Relaxed structures: MnFeAuAl

One point defect at a time was put into MnFeAuAl: Mn vacancy; Au-on-Mn antisite; Au vacancy. The perfect cell has 32 atoms. Its lattice was held, and the atoms relaxed.

A neutral Mn vacancy in MnFeAuAl (F-43m), 32-atom cell, spin-polarized, relaxed in PBEsol:
{"group": "F-43m", "cell": {"a": 11.985}, "sites": [["Al", "4c", 0.25, 0.25, 0.25], ["Al", "4d", 0.25, 0.25, 0.75], ["Al", "24f", 0, 0, 0.249], ["Au", "16e", 0.1205, 0.1205, 0.6205], ["Au", "16e", 0.1257, 0.1257, 0.1257], ["Fe", "16e", 0.1231, 0.1231, 0.3769], ["Fe", "16e", 0.1249, 0.1249, 0.8751], ["Mn", "4a", 0, 0, 0], ["Mn", "24g", 0.0024, 0.25, 0.75]]}

A neutral Au-on-Mn antisite in MnFeAuAl (F-43m), 32-atom cell, spin-polarized, relaxed in PBEsol:
{"group": "F-43m", "cell": {"a": 11.985}, "sites": [["Al", "4c", 0.25, 0.25, 0.25], ["Al", "4d", 0.25, 0.25, 0.75], ["Al", "24f", 0, 0, 0.2488], ["Au", "4b", 0, 0, 0.5], ["Au", "16e", 0.1251, 0.1251, 0.1251], ["Au", "16e", 0.1298, 0.1298, 0.6298], ["Fe", "16e", 0.1237, 0.1237, 0.8763], ["Fe", "16e", 0.1253, 0.1253, 0.3747], ["Mn", "4a", 0, 0, 0], ["Mn", "24g", 0.0013, 0.25, 0.25]]}

A neutral Au vacancy in MnFeAuAl (F-43m), 32-atom cell, spin-polarized, relaxed in PBEsol:
{"group": "F-43m", "cell": {"a": 11.985}, "sites": [["Al", "16e", 0.1204, 0.1204, 0.6204], ["Al", "16e", 0.1248, 0.1248, 0.1248], ["Au", "4a", 0, 0, 0], ["Au", "24g", 0.0049, 0.25, 0.25], ["Fe", "4c", 0.25, 0.25, 0.25], ["Fe", "4d", 0.25, 0.25, 0.75], ["Fe", "24f", 0, 0, 0.2458], ["Mn", "16e", 0.1048, 0.1048, 0.3952], ["Mn", "16e", 0.1266, 0.1266, 0.8734]]}
